BaAuO2 (R-3m)

The starting structure is a calculated one from the Alexandria database (agm002297555).

How was it computed?
r2SCAN: meta-GGA DFT (VASP), gave the structure
PBEsol: plane-wave DFT (Quantum ESPRESSO), relaxed for itself
SevenNet-0: machine-learned potential, relaxed for itself

Computing times, on virtual CPUs of a shared Intel Xeon server
Method | k-points | One run
r2SCAN (VASP) | 10×10×10 | not given
PBEsol (Quantum ESPRESSO) | 10×10×10 | 51 s on 6 CPUs
SevenNet-0 | n/a | under 1 s on 1 CPU
One run is the wall time to compute the 4-atom cell from scratch, at fixed geometry with those k-points, plus any analysis of its bands, orbitals and charges, which differs between methods.

The Fermi velocity is from interpolated bands, which at times puts it 10 to 20% too low. The density of states is a broadened average over interpolated bands, and can be 20% or more from the value at the Fermi level itself. The k-mesh alone can make changes of about 3% in the density of states, so its trend here is hardly resolved.

What does the calculation predict?
Formation energy (eV/atom): r2SCAN gives −1.523, PBEsol gives −1.374, SevenNet-0 gives −1.439
Volume per atom (Å³): r2SCAN gives 23.25, PBEsol gives 22.92, SevenNet-0 gives 24.48
Bulk modulus (GPa): SevenNet-0 gives 38
Density of states at E_F (states/eV per atom): r2SCAN gives 1.53, PBEsol gives 1.44
Shear modulus (GPa): SevenNet-0 gives 7
Debye temperature from elasticity (K): SevenNet-0 gives 126
Highest phonon at Γ (cm⁻¹): PBEsol gives 672, SevenNet-0 gives 525
Mean Fermi velocity (10⁵ m/s): r2SCAN gives 1.5, PBEsol gives 1.6

It has no band gap in r2SCAN, and the states at the Fermi level are mainly O p and Au d. The hybrid HSE06 in the program VASP has no result, as it failed a test of convergence.

What is known of its stability?
At 0 K, PBEsol finds no imaginary vibration at the zone centre, though SevenNet-0 finds a vibration that is very soft or unstable.

Where are the atoms?
The crystal is trigonal (R-3m). Its primitive cell in extended XYZ format, in Å:
4
Lattice="-2.111 3.6563 0 2.111 3.6563 0 -2.111 -1.2188 -6.0246" pbc="T T T"
O -2.111 1.219 -4.927
O 0 4.875 -1.097
Ba 0 0 0
Au -2.111 1.219 -3.012